Cubic HfTiV4 from first principles

HfTiV4 was derived from ZrNbV4 (F-43m) by replacing Zr by Hf, then replacing Nb by Ti.

Method
The DFT code relaxed the cell in r2SCAN, with the DFT code's soft PAW datasets, plane waves to 500 eV, Gaussian smearing of 0.1 eV. A copy was also relaxed with the hybrid HSE06, PBEsol and the hybrid HISS+SOC.

Computing times, on virtual CPUs of a shared Intel Xeon server
Method | k-points | One run
r2SCAN | 8×8×8 | 1.8 min on 1 CPU
PBEsol | 8×8×8 | 89 s on 1 CPU
r2SCAN+D3(BJ)-ATM | 8×8×8 | 61 s on 1 CPU
HSE06 | 7×7×7 | 1.7 min on 4 CPUs
HISS+SOC | 7×7×7 | 6.5 min on 16 CPUs
One run is the wall time to compute the 6-atom cell from scratch, at fixed geometry with those k-points, plus any analysis of its bands, orbitals and charges, which differs between methods.

A machine-learned potential finds that this structure, once disturbed, distorts and gains at least 8 meV per atom. HSE06 tends to make a metal's bands too wide and its moments too large, so a GGA is often nearer to measurement. HISS+SOC tends to make a metal's bands too wide and its moments too large, so a GGA is often nearer to measurement. HISS is a doubly range-separated hybrid on PBE, with exact exchange only at middle range. The density of states is a broadened average over interpolated bands, and can be 20% or more from the value at the Fermi level itself.

Properties
Property | Method and value
Formation energy (eV/atom) | r2SCAN gives 0.089, HSE06 gives 0.125, PBEsol gives 0.064
Volume per atom (Å³) | r2SCAN gives 15.49, HSE06 gives 15.31, PBEsol gives 15.05, HISS+SOC gives 15.27
Density of states at E_F (states/eV per atom) | r2SCAN gives 2.49, HSE06 gives 1.89, PBEsol gives 2.27, HISS+SOC gives 1.65
Highest phonon at Γ (cm⁻¹) | r2SCAN gives 274, HSE06 gives 201, PBEsol gives 297

It has no band gap in r2SCAN. It has none in HSE06 or HISS+SOC either.

Stability
At 0 K, r2SCAN finds it unstable, with imaginary vibration at the zone centre (down to 152i cm⁻¹). In r2SCAN it is unstable against its elements.

Structure
Cubic, F-43m (No. 216), with a = 7.190 Å
V 16e (0.125, 0.125, 0.625)
Hf 4a (0, 0, 0)
Ti 4c (1/4, 1/4, 1/4)